Crystal record: Mn3VAl2B4 (Cm)

Mn3VAl2B4 was built from Mn2AlB2 (Cmmm) by replacing 25% of the Mn by V in an ordered pattern.

VASP relaxed the cell in r2SCAN, with PBE PAW potentials (B, Al, V_sv, Mn_pv), a 520 eV cutoff, Gaussian smearing of 0.1 eV. A copy was also relaxed with PBEsol (VASP) and the machine-learned potential MACE-MPA-0.

Computing times, on virtual CPUs of a shared Intel Xeon server
Method | k-points | One run
r2SCAN (VASP) | 8×8×6 | not given
r2SCAN (GPAW) | 8×8×6 | 3 min on 8 CPUs
PBEsol (VASP) | 8×8×6 | not given
MACE-MPA-0 | n/a | under 1 s on 1 CPU
One run is the wall time to compute the 10-atom cell from scratch, at fixed geometry with those k-points, plus any analysis of its bands, orbitals and charges, which differs between methods.

The properties listed below are for a state with no moment on Mn. The formation energy's elemental references include antiferromagnetic fcc Mn. The density of states is a broadened average over interpolated bands, and can be 20% or more from the value at the Fermi level itself.

Formation energy (eV/atom): r2SCAN gives −0.426, PBEsol gives −0.566, MACE-MPA-0 gives −0.528
Volume per atom (Å³): r2SCAN gives 9.15, PBEsol gives 9.10, MACE-MPA-0 gives 9.34
Bulk modulus (GPa): MACE-MPA-0 gives 224
Density of states within 0.4 eV of E_F (states/eV per atom): r2SCAN gives 0.40, PBEsol gives 0.60

It has no band gap in r2SCAN, and the states at the Fermi level are mainly Mn d and V d.

At 0 K, MACE-MPA-0 finds no imaginary vibration in a supercell of 80 atoms. Its r2SCAN energy of mixing from Mn2AlB2 and V2AlB2 in the Cmmm structure is +5 meV/atom.

data_Mn3VAl2B4
_symmetry_space_group_name_H-M 'Cm'
_symmetry_Int_Tables_number 8
_cell_length_a 5.766
_cell_length_b 5.814
_cell_length_c 5.647
_cell_angle_alpha 90
_cell_angle_beta 104.78
_cell_angle_gamma 90
loop_
_atom_site_label
_atom_site_fract_x
_atom_site_fract_y
_atom_site_fract_z
B1 0.3527 0.2501 0.4106
B2 0.1469 0.2513 0.5878
Al1 0.2494 0.2497 0.9975
V1 0.0733 0 0.2925
Mn1 0.5739 0 0.2955
Mn2 0.4285 0 0.7097
Mn3 0.9263 0 0.7105